Relaxed structures: Zr2Ti2C3

Films of Zr2Ti2C3 with (010) faces were cut to different thicknesses. Each has the bulk's composition, and bare surfaces. Indices refer to the conventional cell of the ordered crystal (C2/m). The in-plane lattice was held at the bulk's, and all atoms relaxed.

The (010) surface of Zr2Ti2C3 (C2/m), 4.8 Å film, relaxed in r2SCAN:
21
Lattice="5.4774 -0.0104 0 -2.6769 10.5228 0 0 0 16.2297" pbc="T T F"
Zr 4.629 1.36 6.588
C 1.002 2.47 6.568
C -1.338 5.261 6.581
C 1.798 8.043 6.568
Zr -1.829 9.153 6.588
Ti 2.677 3.782 6.663
Ti 0.124 6.731 6.663
C 0 0 8.115
Ti 1.741 1.44 8.115
C 3.617 2.569 8.115
Zr -0.11 4.109 8.115
Zr 2.911 6.403 8.115
C -0.817 7.944 8.115
Ti 1.059 9.072 8.115
Zr 4.629 1.36 9.642
Ti 2.677 3.782 9.567
C -1.338 5.261 9.649
Ti 0.124 6.731 9.567
Zr -1.829 9.153 9.642
C 1.002 2.47 9.662
C 1.798 8.043 9.662

The (010) surface of Zr2Ti2C3 (C2/m), 4.8 Å film, relaxed in PBEsol:
21
Lattice="5.4321 0 0 -2.635 10.4283 0 0 0 16.2297" pbc="T T F"
Zr 4.579 1.35 6.593
C 0.986 2.46 6.581
C -1.317 5.214 6.595
C 1.811 7.969 6.581
Zr -1.781 9.079 6.593
Ti 2.651 3.751 6.677
Ti 0.146 6.677 6.677
C 0 0 8.115
Ti 1.726 1.416 8.115
C 3.58 2.549 8.115
Zr -0.107 4.053 8.115
Zr 2.904 6.375 8.115
C -0.783 7.88 8.115
Ti 1.071 9.013 8.115
Zr 4.579 1.35 9.637
C 0.986 2.46 9.648
Ti 2.651 3.751 9.553
C -1.317 5.214 9.635
Ti 0.146 6.677 9.553
C 1.811 7.969 9.648
Zr -1.781 9.079 9.637

The (010) surface of Zr2Ti2C3 (C2/m), 6.5 Å film, relaxed in r2SCAN:
28
Lattice="5.4774 -0.0104 0 -2.6769 10.5228 0 0 0 17.8445" pbc="T T F"
Zr 4.512 1.351 6.604
C 0.835 2.55 6.629
C -1.338 5.261 6.553
C 1.965 7.962 6.629
Zr -1.711 9.161 6.604
Ti 2.542 3.868 6.653
Ti 0.258 6.645 6.653
C 0 0 8.002
C 3.432 2.582 8.042
C -0.631 7.93 8.042
Ti 1.589 1.504 8.141
Zr -0.235 4.036 8.066
Zr 3.036 6.477 8.066
Ti 1.212 9.009 8.141
Ti 2.55 3.747 9.703
Ti 0.25 6.765 9.703
Zr 4.374 1.215 9.779
C 0.707 2.669 9.802
C -1.338 5.261 9.843
C 2.093 7.843 9.802
Zr -1.574 9.297 9.779
Ti 1.597 1.383 11.192
C 3.304 2.701 11.216
Zr -0.373 3.9 11.241
Zr 3.173 6.613 11.241
C -0.503 7.812 11.216
Ti 1.204 9.129 11.192
C 0 0 11.291

The (010) surface of Zr2Ti2C3 (C2/m), 6.5 Å film, relaxed in PBEsol:
28
Lattice="5.4321 0 0 -2.635 10.4283 0 0 0 17.8445" pbc="T T F"
C -1.317 5.214 6.55
Zr 4.477 1.345 6.621
C 0.839 2.522 6.636
C 1.958 7.906 6.636
Zr -1.68 9.083 6.621
Ti 2.53 3.829 6.662
Ti 0.267 6.599 6.662
C 0 0 8.032
C 3.407 2.568 8.063
Zr -0.231 3.997 8.074
Zr 3.028 6.431 8.074
C -0.61 7.86 8.063
Ti 1.58 1.489 8.162
Ti 1.217 8.939 8.162
Ti 2.535 3.725 9.683
Ti 0.262 6.703 9.683
Zr 4.346 1.217 9.771
C 0.708 2.646 9.781
C -1.317 5.214 9.813
C 2.089 7.782 9.781
Zr -1.549 9.211 9.771
Ti 1.585 1.385 11.183
C 3.275 2.692 11.208
Zr -0.362 3.869 11.224
Zr 3.159 6.559 11.224
C -0.478 7.736 11.208
Ti 1.212 9.043 11.183
C 0 0 11.295

The (010) surface of Zr2Ti2C3 (C2/m), 8.1 Å film, relaxed in r2SCAN:
35
Lattice="5.4774 -0.0104 0 -2.6769 10.5228 0 0 0 19.4593" pbc="T T F"
Zr 4.587 1.371 6.575
C 0.912 2.549 6.625
Ti 2.629 3.82 6.631
C -1.338 5.261 6.555
Ti 0.171 6.692 6.631
C 1.889 7.963 6.625
Zr -1.787 9.142 6.575
C 0 0 7.998
C 3.517 2.58 8.048
C -0.717 7.932 8.048
Ti 1.666 1.483 8.132
Zr -0.157 4.067 8.092
Zr 2.957 6.445 8.092
Ti 1.134 9.029 8.132
Zr 4.504 1.274 9.73
C 0.87 2.616 9.73
Ti 2.687 3.72 9.73
C -1.338 5.261 9.73
Ti 0.113 6.792 9.73
C 1.931 7.896 9.73
Zr -1.704 9.238 9.73
Ti 1.666 1.483 11.328
Ti 1.134 9.029 11.328
C 3.517 2.58 11.411
Zr -0.157 4.067 11.368
Zr 2.957 6.445 11.368
C -0.717 7.932 11.411
C 0 0 11.461
C 0.912 2.549 12.834
Ti 2.629 3.82 12.829
Ti 0.171 6.692 12.829
C 1.889 7.963 12.834
Zr 4.587 1.371 12.884
C -1.338 5.261 12.904
Zr -1.787 9.142 12.884

The (010) surface of Zr2Ti2C3 (C2/m), 8.1 Å film, relaxed in PBEsol:
35
Lattice="5.4321 0 0 -2.635 10.4283 0 0 0 19.4593" pbc="T T F"
Zr 4.526 1.366 6.603
C 0.895 2.528 6.642
Ti 2.588 3.799 6.65
C -1.317 5.214 6.569
Ti 0.209 6.629 6.65
C 1.902 7.9 6.642
Zr -1.729 9.063 6.603
C 0 0 8.016
Ti 1.644 1.468 8.149
C 3.472 2.571 8.074
Zr -0.169 4.02 8.102
Zr 2.966 6.408 8.102
C -0.675 7.857 8.074
Ti 1.153 8.96 8.149
Zr 4.455 1.272 9.73
C 0.847 2.604 9.73
Ti 2.652 3.701 9.73
C -1.317 5.214 9.73
Ti 0.145 6.728 9.73
C 1.95 7.825 9.73
Zr -1.658 9.156 9.73
Ti 1.644 1.468 11.31
Ti 1.153 8.96 11.31
C 0 0 11.443
C 3.472 2.571 11.385
Zr -0.169 4.02 11.357
Zr 2.966 6.408 11.357
C -0.675 7.857 11.385
C 0.895 2.528 12.817
Ti 2.588 3.799 12.81
Ti 0.209 6.629 12.81
C 1.902 7.9 12.817
Zr 4.526 1.366 12.856
C -1.317 5.214 12.89
Zr -1.729 9.063 12.856
